Relaxed structures: TiMo3Ga2C2

Films of TiMo3Ga2C2 with (11-20) faces were cut to different thicknesses. Each has the bulk's composition, and bare surfaces. The in-plane lattice was held at the bulk's, and all atoms relaxed.

The (11-20) surface of TiMo3Ga2C2 (P3m1), 4.5 Å film, relaxed in r2SCAN:
24
Lattice="13.118 0 0 0 5.2858 0 0 0 16.0293" pbc="T T F"
C 5.419 4.434 6.341
Ti 12.979 2.629 6.5
C 12.009 4.438 6.518
Mo 10.831 0.736 6.647
Ga 2.199 1.163 6.618
Ga 8.688 2.447 6.626
Mo 6.561 0.725 6.681
Mo 4.297 2.824 6.677
Ti 0.104 0.023 8.015
C 11.958 1.731 8.015
C 5.419 1.761 8.015
Mo 10.838 3.537 8.015
Ga 2.085 3.558 8.015
Mo 6.584 3.557 8.015
Ga 8.714 5.195 8.015
Mo 4.236 5.275 8.015
Mo 6.561 0.725 9.348
Mo 10.831 0.736 9.382
Ga 2.199 1.163 9.412
Ga 8.688 2.447 9.403
Mo 4.297 2.824 9.352
Ti 12.979 2.629 9.529
C 12.009 4.438 9.511
C 5.419 4.434 9.688

The (11-20) surface of TiMo3Ga2C2 (P3m1), 4.5 Å film, relaxed in PBEsol:
24
Lattice="13.0875 0 0 0 5.2469 0 0 0 16.0293" pbc="T T F"
C 5.409 4.4 6.359
Ti 12.964 2.618 6.519
C 11.975 4.406 6.528
Ga 2.197 1.113 6.624
Ga 8.666 2.449 6.625
Mo 6.553 0.733 6.685
Mo 10.797 0.737 6.658
Mo 4.28 2.793 6.676
Ti 0.086 0.027 8.015
C 11.93 1.724 8.015
C 5.404 1.752 8.015
Ga 2.082 3.543 8.015
Mo 6.56 3.533 8.015
Mo 10.817 3.503 8.015
Mo 4.242 5.231 8.015
Ga 8.691 5.152 8.015
Mo 6.553 0.733 9.345
Mo 10.797 0.737 9.372
Ga 2.197 1.113 9.406
Ga 8.666 2.449 9.405
Mo 4.28 2.793 9.354
Ti 12.964 2.618 9.511
C 11.975 4.406 9.502
C 5.409 4.4 9.671

The (11-20) surface of TiMo3Ga2C2 (P3m1), 6.1 Å film, relaxed in r2SCAN:
32
Lattice="13.118 0 0 0 5.2858 0 0 0 17.544" pbc="T T F"
C 5.445 4.416 6.382
Ti 12.973 2.714 6.457
C 11.981 4.475 6.513
Mo 6.56 0.749 6.64
Mo 4.34 2.755 6.626
Mo 10.801 0.788 6.691
Ga 8.678 2.461 6.654
Ga 2.181 1.172 6.806
Ga 2.136 3.609 7.838
Ga 8.688 5.175 7.943
Ti 0.026 0.016 8.018
C 5.415 1.738 7.985
C 12.006 1.763 8.007
Mo 6.601 3.518 8.015
Mo 10.818 3.482 8.012
Mo 4.246 5.214 8.004
Mo 10.818 0.839 9.532
Mo 6.601 0.875 9.529
Mo 4.246 2.571 9.54
Ti 0.026 2.659 9.526
C 12.006 4.406 9.537
Ga 8.688 2.532 9.601
C 5.415 4.381 9.559
Ga 2.136 0.966 9.706
Ga 2.181 3.815 10.738
Mo 4.34 0.112 10.918
Mo 6.56 3.392 10.904
Mo 10.801 3.431 10.853
Ga 8.678 5.104 10.89
C 11.981 1.832 11.031
Ti 12.973 0.072 11.087
C 5.445 1.773 11.162

The (11-20) surface of TiMo3Ga2C2 (P3m1), 6.1 Å film, relaxed in PBEsol:
32
Lattice="13.0875 0 0 0 5.2469 0 0 0 17.544" pbc="T T F"
C 5.427 4.382 6.399
Ti 12.964 2.699 6.479
C 11.947 4.436 6.524
Mo 4.317 2.734 6.632
Mo 6.554 0.745 6.656
Mo 10.774 0.779 6.702
Ga 8.66 2.459 6.658
Ga 2.173 1.137 6.807
Ga 2.13 3.582 7.854
Ti 0.02 0.014 8.031
C 5.401 1.727 7.986
C 11.977 1.753 8.006
Mo 6.579 3.491 8.022
Mo 10.799 3.461 8.022
Ga 8.669 5.141 7.957
Mo 4.242 5.184 8.017
Mo 10.799 0.837 9.522
Mo 6.579 0.867 9.522
Ti 0.02 2.637 9.513
Mo 4.242 2.561 9.527
C 11.977 4.376 9.538
Ga 8.669 2.518 9.587
C 5.401 4.351 9.558
Ga 2.13 0.958 9.69
Ga 2.173 3.761 10.737
Mo 10.774 3.403 10.842
Mo 4.317 0.111 10.912
Mo 6.554 3.368 10.888
Ga 8.66 5.083 10.886
C 11.947 1.812 11.02
Ti 12.964 0.076 11.065
C 5.427 1.758 11.145

The (11-20) surface of TiMo3Ga2C2 (P3m1), 7.6 Å film, relaxed in r2SCAN:
40
Lattice="13.118 0 0 0 5.2858 0 0 0 19.0586" pbc="T T F"
C 5.458 4.415 6.389
Ti 12.956 2.711 6.458
C 11.954 4.477 6.482
Ga 8.678 2.491 6.626
Mo 6.604 0.731 6.698
Mo 10.775 0.769 6.681
Ga 2.175 1.174 6.67
Mo 4.309 2.784 6.658
Ga 2.125 3.579 7.875
Ti 0.038 0.02 7.958
C 5.42 1.747 7.984
C 11.989 1.746 7.997
Mo 10.844 3.504 8.025
Mo 4.234 5.236 7.997
Ga 8.712 5.183 8
Mo 6.579 3.552 8.052
Mo 10.845 0.826 9.529
Ga 2.16 0.887 9.529
Mo 6.606 0.874 9.529
Ti 0.017 2.623 9.529
Mo 4.22 2.627 9.529
Ga 8.706 2.587 9.529
C 5.371 4.411 9.529
C 12.058 4.402 9.529
Mo 10.844 3.504 11.034
Mo 6.579 3.552 11.006
Ti 0.038 0.02 11.101
C 5.42 1.747 11.074
C 11.989 1.746 11.061
Mo 4.234 5.236 11.062
Ga 8.712 5.183 11.058
Ga 2.125 3.579 11.184
Mo 6.604 0.731 12.361
Mo 10.775 0.769 12.377
Ga 2.175 1.174 12.389
Ga 8.678 2.491 12.432
Mo 4.309 2.784 12.4
Ti 12.956 2.711 12.6
C 11.954 4.477 12.577
C 5.458 4.415 12.67

The (11-20) surface of TiMo3Ga2C2 (P3m1), 7.6 Å film, relaxed in PBEsol:
40
Lattice="13.0875 0 0 0 5.2469 0 0 0 19.0586" pbc="T T F"
C 5.439 4.381 6.405
Ti 12.955 2.701 6.491
C 11.921 4.437 6.502
Ga 8.658 2.486 6.638
Mo 6.585 0.734 6.706
Mo 10.744 0.763 6.705
Ga 2.17 1.13 6.687
Mo 4.294 2.755 6.672
Ga 2.118 3.555 7.892
Ti 0.029 0.02 7.974
C 5.407 1.737 8
C 11.962 1.741 8
Mo 10.822 3.48 8.041
Ga 8.686 5.147 8.009
Mo 4.234 5.204 8.011
Mo 6.56 3.524 8.056
Mo 10.826 0.829 9.529
Ga 2.152 0.876 9.529
Mo 6.587 0.864 9.529
Ti 0.017 2.602 9.529
Mo 4.212 2.613 9.529
Ga 8.684 2.572 9.529
C 5.369 4.376 9.529
C 12.026 4.371 9.529
Mo 6.56 3.524 11.002
Mo 10.822 3.48 11.018
Ga 8.686 5.147 11.05
Mo 4.234 5.204 11.048
Ti 0.029 0.02 11.085
C 5.407 1.737 11.059
C 11.962 1.741 11.059
Ga 2.118 3.555 11.167
Mo 6.585 0.734 12.353
Mo 10.744 0.763 12.354
Ga 2.17 1.13 12.371
Ga 8.658 2.486 12.421
Mo 4.294 2.755 12.387
Ti 12.955 2.701 12.567
C 11.921 4.437 12.556
C 5.439 4.381 12.654
